NaAg4I5 (C2/m)

NaAg4I5 was derived from NaAg4Br5 (C2/m; itself made from AgBr by substitution) by replacing Br by I.

We optimised the atoms and lattice with plane-wave PBE in VASP, keeping the symmetry. We then ran revTPSS (VASP) on the result. For comparison we relaxed it with the machine-learned potential PET-MAD-S 1.6.

Computing times, on virtual CPUs of a shared server
Method | k-points | One run
PBE (VASP) | 6×6×6 | 3.3 min on 4 CPUs
revTPSS (VASP) | 6×6×6 | 2.8 min on 12 CPUs
PET-MAD-S 1.6 | n/a | under 1 s on 1 CPU
One run is the wall time to compute the 10-atom cell from scratch, at fixed geometry with those k-points, plus any analysis of its bands, orbitals and charges, which differs between methods.

A machine-learned potential finds that this structure, once disturbed, distorts and gains at least 20 meV per atom. Spin-orbit coupling is left out of the properties listed below, though the crystal holds I. The formation energy's elemental references include the I2 molecule.

The crystal is monoclinic (C2/m). Its primitive cell in extended XYZ format, in Å:
10
Lattice="-4.4099 0 0 2.205 7.2913 0.0171 2.205 1.9804 -9.3713" pbc="T T T"
Na 2.205 4.636 -4.677
I 0 2.526 -5.695
I 0 0 0
I 0 6.746 -3.659
I 2.205 5.985 -7.582
I -2.205 3.286 -1.772
Ag 0 1.413 -2.766
Ag 0 7.859 -6.588
Ag 0 5.359 -0.965
Ag 0 3.913 -8.389

Property | Method and value
Band gap (eV) | PBE gives 1.27, revTPSS gives 1.46
Formation energy (eV/atom) | PBE gives −0.489, PET-MAD-S 1.6 gives −0.616
Volume per atom (Å³) | PBE gives 30.15, PET-MAD-S 1.6 gives 29.81
Bulk modulus (GPa) | PET-MAD-S 1.6 gives 30
Harmonic-mean hole mass (m_e) | PBE gives 0.54

In PBE the gap is indirect; the valence edge is mainly I p and Ag d; the conduction edge is mainly Ag s. The tight-binding model GFN1-xTB disagrees on the band gap, giving 1.95 eV.

At 0 K, PET-MAD-S 1.6 finds no imaginary vibration in a supercell of 80 atoms.